Relaxed structures: CaLaZn

In CaLaZn, a fraction x of the La atoms was replaced by Y. Every composition used one cell of 12 atoms with 4 of these sites, and the atoms and the lattice relaxed.

CaLaZn (Cm), relaxed in r2SCAN:
{"group": "Cm", "cell": {"a": 5.178, "b": 5.177, "c": 7.332, "beta": 110.66}, "sites": [["Ca", "2a", 0.0026, 0, 0.0052], ["La", "2a", 0.27, 0, 0.5399], ["Zn", "2a", 0.1349, 0.5, 0.2697]]}

CaLaZn (started in Cm), relaxed in PBEsol (doubtful: it relaxed to a cell whose proportions differ from the given one's by over 8%):
{"group": "I4mm", "cell": {"a": 3.6, "c": 13.405}, "sites": [["Ca", "2a", 0, 0, 0.0003], ["La", "2a", 0, 0, 0.272], ["Zn", "2a", 0, 0, 0.6352]]}

CaLaZn (Cm), relaxed in r2SCAN+SOC:
{"group": "Cm", "cell": {"a": 5.175, "b": 5.175, "c": 7.332, "beta": 110.66}, "sites": [["Ca", "2a", 0.0025, 0, 0.005], ["La", "2a", 0.2701, 0, 0.5401], ["Zn", "2a", 0.1348, 0.5, 0.2696]]}

CaLaZn (started in Cm), relaxed in HSE06:
{"group": "I4mm", "cell": {"a": 3.707, "c": 13.73}, "sites": [["Ca", "2a", 0, 0, 0.0001], ["La", "2a", 0, 0, 0.2707], ["Zn", "2a", 0, 0, 0.6365]]}

CaLaZn (started in Cm), relaxed in HISS+SOC:
{"group": "I4mm", "cell": {"a": 3.723, "c": 13.787}, "sites": [["Ca", "2a", 0, 0, 0.0002], ["La", "2a", 0, 0, 0.2704], ["Zn", "2a", 0, 0, 0.6369]]}

Ca4La3YZn4 (Cm), relaxed in PBEsol (doubtful: it relaxed to a cell whose proportions differ from the given one's by over 8%):
{"group": "Cm", "cell": {"a": 10.163, "b": 10.168, "c": 7.075, "beta": 111.04}, "sites": [["Ca", "2a", 0.0003, 0.5, 0.9936], ["Ca", "2a", 0.4996, 0.5, 0.0033], ["Ca", "4b", 0.2493, 0.2515, 0.9973], ["La", "2a", 0.1375, 0, 0.5473], ["La", "4b", 0.386, 0.2492, 0.5447], ["Y", "2a", 0.1327, 0.5, 0.5342], ["Zn", "2a", 0.3147, 0.5, 0.282], ["Zn", "2a", 0.3234, 0, 0.269], ["Zn", "4b", 0.068, 0.256, 0.2729]]}

Ca4La3YZn4 (Cm), relaxed in r2SCAN+SOC:
{"group": "Cm", "cell": {"a": 10.334, "b": 10.337, "c": 7.227, "beta": 110.94}, "sites": [["Ca", "2a", 0.0006, 0, 0.0075], ["Ca", "2a", 0.0017, 0.5, 0.998], ["Ca", "4b", 0.2502, 0.2518, 0.0009], ["La", "2a", 0.137, 0, 0.5445], ["La", "4b", 0.3849, 0.2489, 0.541], ["Y", "2a", 0.1313, 0.5, 0.5293], ["Zn", "2a", 0.3152, 0.5, 0.2839], ["Zn", "2a", 0.3231, 0, 0.2671], ["Zn", "4b", 0.0679, 0.256, 0.2726]]}

Ca4La3YZn4 (Cm), relaxed in HISS+SOC:
{"group": "Cm", "cell": {"a": 10.485, "b": 10.488, "c": 7.302, "beta": 111.07}, "sites": [["Ca", "2a", 0.0006, 0.5, 0.9955], ["Ca", "2a", 0.4992, 0.5, 0.0015], ["Ca", "4b", 0.249, 0.2515, 0.9962], ["La", "2a", 0.137, 0, 0.5457], ["La", "4b", 0.3854, 0.2491, 0.5419], ["Y", "2a", 0.1318, 0.5, 0.5301], ["Zn", "2a", 0.3183, 0.5, 0.2877], ["Zn", "2a", 0.3212, 0, 0.2712], ["Zn", "4b", 0.0689, 0.2535, 0.2756]]}

Ca2LaYZn2 (Pm), relaxed in r2SCAN:
{"group": "Pm", "cell": {"a": 5.157, "b": 5.164, "c": 7.143, "beta": 111.14}, "sites": [["Ca", "1a", 0.9989, 0, 0.9977], ["Ca", "1b", 0.4996, 0.5, 0.9991], ["La", "1a", 0.2715, 0, 0.5433], ["Y", "1b", 0.7657, 0.5, 0.5314], ["Zn", "1a", 0.6376, 0, 0.2753], ["Zn", "1b", 0.1414, 0.5, 0.2828]]}

Ca2LaYZn2 (Pm), relaxed in PBEsol (doubtful: it relaxed to a cell whose proportions differ from the given one's by over 8%):
{"group": "Pm", "cell": {"a": 5.069, "b": 5.075, "c": 7.007, "beta": 111.2}, "sites": [["Ca", "1a", 0.9973, 0, 0.9946], ["Ca", "1b", 0.4981, 0.5, 0.996], ["La", "1a", 0.2727, 0, 0.5457], ["Y", "1b", 0.7683, 0.5, 0.5366], ["Zn", "1a", 0.6378, 0, 0.2758], ["Zn", "1b", 0.1407, 0.5, 0.281]]}

Ca2LaYZn2 (Pm), relaxed in r2SCAN+SOC:
{"group": "Pm", "cell": {"a": 5.155, "b": 5.162, "c": 7.145, "beta": 111.13}, "sites": [["Ca", "1a", 0.9989, 0, 0.9976], ["Ca", "1b", 0.4997, 0.5, 0.9991], ["La", "1a", 0.2715, 0, 0.5433], ["Y", "1b", 0.7658, 0.5, 0.5317], ["Zn", "1a", 0.6376, 0, 0.2753], ["Zn", "1b", 0.1414, 0.5, 0.2827]]}

Ca2LaYZn2 (Pm), relaxed in HSE06:
{"group": "Pm", "cell": {"a": 5.205, "b": 5.213, "c": 7.204, "beta": 111.17}, "sites": [["Ca", "1a", 0.9962, 0, 0.9922], ["Ca", "1b", 0.4976, 0.5, 0.995], ["La", "1a", 0.2722, 0, 0.5447], ["Y", "1b", 0.7672, 0.5, 0.5345], ["Zn", "1a", 0.6389, 0, 0.2777], ["Zn", "1b", 0.1428, 0.5, 0.2856]]}

Ca2LaYZn2 (Pm), relaxed in HISS+SOC:
{"group": "Pm", "cell": {"a": 5.213, "b": 5.219, "c": 7.239, "beta": 111.1}, "sites": [["Ca", "1a", 0.9964, 0, 0.993], ["Ca", "1b", 0.4978, 0.5, 0.9957], ["La", "1a", 0.2726, 0, 0.5451], ["Y", "1b", 0.7664, 0.5, 0.5326], ["Zn", "1a", 0.6383, 0, 0.2768], ["Zn", "1b", 0.1433, 0.5, 0.2863]]}

Ca4LaY3Zn4 (Cm), relaxed in PBEsol (doubtful: it relaxed to a cell whose proportions differ from the given one's by over 8%):
{"group": "Cm", "cell": {"a": 10.103, "b": 10.107, "c": 6.922, "beta": 111.41}, "sites": [["Ca", "2a", 0.4972, 0.5, 0.9961], ["Ca", "2a", 0.4993, 0, 0.988], ["Ca", "4b", 0.2479, 0.2521, 0.9916], ["La", "2a", 0.1385, 0, 0.5525], ["Y", "2a", 0.1329, 0.5, 0.5343], ["Y", "4b", 0.3842, 0.2496, 0.537], ["Zn", "2a", 0.3177, 0.5, 0.2881], ["Zn", "2a", 0.323, 0, 0.2744], ["Zn", "4b", 0.0709, 0.2542, 0.2842]]}

Ca4LaY3Zn4 (Cm), relaxed in r2SCAN+SOC:
{"group": "Cm", "cell": {"a": 10.253, "b": 10.257, "c": 7.064, "beta": 111.3}, "sites": [["Ca", "2a", 0.0004, 0.5, 0.9912], ["Ca", "2a", 0.4979, 0.5, 0.9998], ["Ca", "4b", 0.2486, 0.2523, 0.9942], ["La", "2a", 0.1379, 0, 0.5499], ["Y", "2a", 0.1327, 0.5, 0.5337], ["Y", "4b", 0.383, 0.2495, 0.5323], ["Zn", "2a", 0.3173, 0.5, 0.2882], ["Zn", "2a", 0.3231, 0, 0.2728], ["Zn", "4b", 0.0712, 0.2547, 0.2853]]}

Ca4LaY3Zn4 (Cm), relaxed in HISS+SOC:
{"group": "Cm", "cell": {"a": 10.346, "b": 10.349, "c": 7.157, "beta": 111.22}, "sites": [["Ca", "2a", 0.4974, 0.5, 0.9959], ["Ca", "2a", 0.4991, 0, 0.9885], ["Ca", "4b", 0.248, 0.2519, 0.9919], ["La", "2a", 0.1371, 0, 0.5484], ["Y", "2a", 0.1342, 0.5, 0.538], ["Y", "4b", 0.3834, 0.2497, 0.5337], ["Zn", "2a", 0.3169, 0.5, 0.287], ["Zn", "2a", 0.3239, 0, 0.2753], ["Zn", "4b", 0.0717, 0.2548, 0.2875]]}

CaYZn (Cm), relaxed in r2SCAN:
{"group": "Cm", "cell": {"a": 5.089, "b": 5.088, "c": 7.021, "beta": 111.24}, "sites": [["Ca", "2a", 0.4962, 0.5, 0.9923], ["Y", "2a", 0.2676, 0, 0.5353], ["Zn", "2a", 0.1436, 0.5, 0.2872]]}

CaYZn (Cm), relaxed in PBEsol (doubtful: it relaxed to a cell whose proportions differ from the given one's by over 8%):
{"group": "Cm", "cell": {"a": 5.028, "b": 5.028, "c": 6.879, "beta": 111.42}, "sites": [["Ca", "2a", 0.4948, 0.5, 0.9895], ["Y", "2a", 0.2689, 0, 0.5378], ["Zn", "2a", 0.1438, 0.5, 0.2875]]}

CaYZn (Cm), relaxed in r2SCAN+SOC:
{"group": "Cm", "cell": {"a": 5.088, "b": 5.087, "c": 7.024, "beta": 111.22}, "sites": [["Ca", "2a", 0.4962, 0.5, 0.9923], ["Y", "2a", 0.2676, 0, 0.5353], ["Zn", "2a", 0.1436, 0.5, 0.2872]]}

CaYZn (Cm), relaxed in HSE06:
{"group": "Cm", "cell": {"a": 5.126, "b": 5.124, "c": 7.076, "beta": 111.22}, "sites": [["Ca", "2a", 0.0056, 0, 0.0111], ["Y", "2a", 0.231, 0.5, 0.462], ["Zn", "2a", 0.356, 0, 0.7121]]}

CaYZn (Cm), relaxed in HISS+SOC:
{"group": "Cm", "cell": {"a": 5.125, "b": 5.124, "c": 7.097, "beta": 111.13}, "sites": [["Ca", "2a", 0.0051, 0, 0.0103], ["Y", "2a", 0.2312, 0.5, 0.4624], ["Zn", "2a", 0.3563, 0, 0.7126]]}
